Relaxed structures: GaSb

The amount of Si in GaSb was varied, by putting it in place of one Ga atom in cells of 32, 16 and 8 atoms. In each cell the atoms and the lattice relaxed.

Si substituting for Ga in GaSb (F-43m), 6.25% Si, relaxed in PBE (VASP):
{"group": "I-43m", "cell": {"a": 12.452}, "sites": [["Ga", "6b", 0, 0, 0.5], ["Ga", "24g", 0.0024, 0.2496, 0.2496], ["Sb", "8c", 0.1237, 0.1237, 0.8763], ["Sb", "24g", 0.1241, 0.3741, 0.6259], ["Si", "2a", 0, 0, 0]]}

Si substituting for Ga in GaSb (F-43m), 12.5% Si, relaxed in PBE (VASP):
{"group": "F-43m", "cell": {"a": 12.464}, "sites": [["Ga", "4b", 0, 0, 0.5], ["Ga", "24g", 0.0026, 0.25, 0.25], ["Sb", "16e", 0.1245, 0.1245, 0.3755], ["Sb", "16e", 0.1249, 0.1249, 0.8751], ["Si", "4a", 0, 0, 0]]}

Si substituting for Ga in GaSb (F-43m), 25% Si, relaxed in PBE (VASP):
{"group": "P-43m", "cell": {"a": 6.228}, "sites": [["Ga", "3c", 0, 0.5, 0.5], ["Sb", "4e", 0.2487, 0.2487, 0.7513], ["Si", "1a", 0, 0, 0]]}
